Magnetic moments of TbFe10Si2 (Immm)

The starting structure is Materials Project mp-1217843.

VASP relaxed the atoms and the lattice in PBE, with PBE PAW potentials (Si, Fe_pv, Tb_3), a 520 eV cutoff, Gaussian smearing of 0.1 eV and 6×6×6 k-points along the computed cell's own vectors. The spins are collinear and spin–orbit coupling is left out, so no moment has an orbital part. An atom's moment is the part within a sphere round it, so the atoms' moments needn't add up to the cell's. In a test, such moments on V to Ni lay typically 0.2 to 0.4 μB from measured ordered moments. In a test, a search of spin orders like the one below ended with antiparallel spins for three in four known antiferromagnets, and with parallel ones for seven in eight ferromagnets.

Computing times, on virtual CPUs of a shared Intel Xeon server
Method | k-points | Work | Runs | Total CPU time
PBE (VASP) | 6×6×6 | 1 cell of 13 atoms, relaxed | 7 | 28 h
A total includes any relaxation, mostly from another method's geometry, and further runs for band edges, spin states, other properties or references, whose cells and meshes can differ.

The 4f electrons of Tb are frozen in the core, as in Tb³⁺, so no computed moment includes theirs. By Hund's rules the free ion has 9 μB, from spin and orbit together, and a crystal's field can lower that. The PBE formation energy is against the pure elements, each relaxed by the same method, and has no fitted corrections. In a test on known compounds, such values lay typically 0.05 eV per atom from measured enthalpies, and over 0.18 in one case of ten. It doesn't show whether the crystal is stable against other compounds.

The crystal is orthorhombic (Immm). Its 13-atom cell in fractional coordinates:
a, b, c = 6.347, 6.347, 6.347 Å; α, β, γ = 136.24°, 98.28°, 97.68°
Si 0.7643 0.2643 0.5
Si 0.2357 0.7357 0.5
Fe 0.3614 0.3614 0
Fe 0.6386 0.6386 0
Fe 0.6448 0 0.6448
Fe 0.3552 0 0.3552
Fe 0.2113 0.5 0.7113
Fe 0.7887 0.5 0.2887
Fe 0.5 0 0
Fe 0.5 0.5 0.5
Fe 0 0 0.5
Fe 0 0.5 0
Tb 0 0 0

Spin moments in μB, without the 4f electrons of Tb, in the same order of atoms:
PBE: −0.09 −0.09 2.33 2.33 2.36 2.36 2.17 2.17 1.84 1.84 1.84 1.84 −0.34

Net spin moment of the 13-atom cell, without the 4f electrons of Tb: PBE gives 20.14 μB
Formation energy: PBE gives −0.244 eV/atom
Volume: PBE gives 12.62 Å³ per atom

In PBE the state given has parallel spins, and no gap or one of under 0.1 eV. Its spins started with sizes of 3 μB on Fe. The crystal was first relaxed from a start with parallel spins, and two other patterns of signs were then tried at that geometry. The first state is the one given. The nearest other had antiparallel spins that cancel, and lay 37 meV per atom of Fe above it. An order that wasn't tried may lie lower. The relaxation kept the symmetry of the atoms and their starting spins. Any distortions of under 0.02 Å were then averaged out.